Relaxed structures: Pt3Se4Te2

One point defect at a time was put into Pt3Se4Te2: Pt vacancy (next to 3 Se and 3 Te); Te interstitial. The perfect cell has 36 atoms. Its lattice was held, and the atoms relaxed.

A neutral Pt vacancy (next to 3 Se and 3 Te) in Pt3Se4Te2 (P-3m1), 36-atom cell, relaxed in PBE+D3(BJ) (VASP):
{"group": "P3m1", "cell": {"a": 7.75, "c": 14.689}, "sites": [["Pt", "1a", 0, 0, 0.1809], ["Pt", "1a", 0, 0, 0.5015], ["Pt", "3d", 0.0001, 0.5, 0.1786], ["Pt", "3d", 0.0024, 0.5012, 0.5019], ["Pt", "3d", 0.5006, 0.0013, 0.8202], ["Se", "1b", "1/3", "2/3", 0.4135], ["Se", "1b", "1/3", "2/3", 0.7349], ["Se", "1c", "2/3", "1/3", 0.2695], ["Se", "1c", "2/3", "1/3", 0.5932], ["Se", "3d", 0.1671, 0.3343, 0.585], ["Se", "3d", 0.1692, 0.3384, 0.2652], ["Se", "3d", 0.3374, 0.1687, 0.4203], ["Se", "3d", 0.3484, 0.1742, 0.7302], ["Te", "1b", "1/3", "2/3", 0.0724], ["Te", "1c", "2/3", "1/3", 0.9147], ["Te", "3d", 0.1615, 0.3229, 0.9139], ["Te", "3d", 0.3328, 0.1664, 0.085]]}

A neutral Te interstitial in Pt3Se4Te2 (P-3m1), 36-atom cell, relaxed in PBE+D3(BJ) (VASP):
37
Lattice="-3.8752 6.712 0 -3.8752 -6.712 0 0 0 14.6889" pbc="T T T"
Te -3.879 -2.235 1.293
Te -5.812 1.114 1.336
Te -3.871 4.476 1.336
Te -1.896 1.095 1.362
Pt -5.807 -3.351 2.688
Pt -1.956 -3.346 2.677
Pt -7.733 -0.01 2.729
Pt -3.876 -0.007 2.688
Se -3.888 -4.461 3.946
Se -1.956 -1.115 3.946
Se -3.901 2.252 3.924
Se -5.796 -1.128 3.963
Se -3.977 -2.179 5.92
Se -5.868 1.177 5.888
Se -2.063 1.191 5.898
Se -3.953 4.493 5.888
Pt -0.086 0.05 7.013
Pt -2.021 -3.308 7.092
Pt -3.988 0.073 7.129
Pt -2.057 3.417 7.129
Se -4.048 -4.488 8.254
Se -5.977 -1.024 8.289
Se -2.012 -0.963 8.254
Se -3.942 2.276 8.388
Te -2.514 -3.023 10.116
Se -4.632 -1.801 10.763
Se -5.768 1.051 11.017
Se -1.936 1.118 10.962
Se -3.794 4.47 11.017
Pt -5.798 -3.376 12.32
Pt -7.747 -0.002 12.256
Pt -3.851 -0.003 12.32
Pt -5.591 3.228 12.483
Te -3.831 -4.476 13.645
Te -1.914 -1.156 13.645
Te -5.828 -1.11 13.712
Te -3.69 2.13 13.855
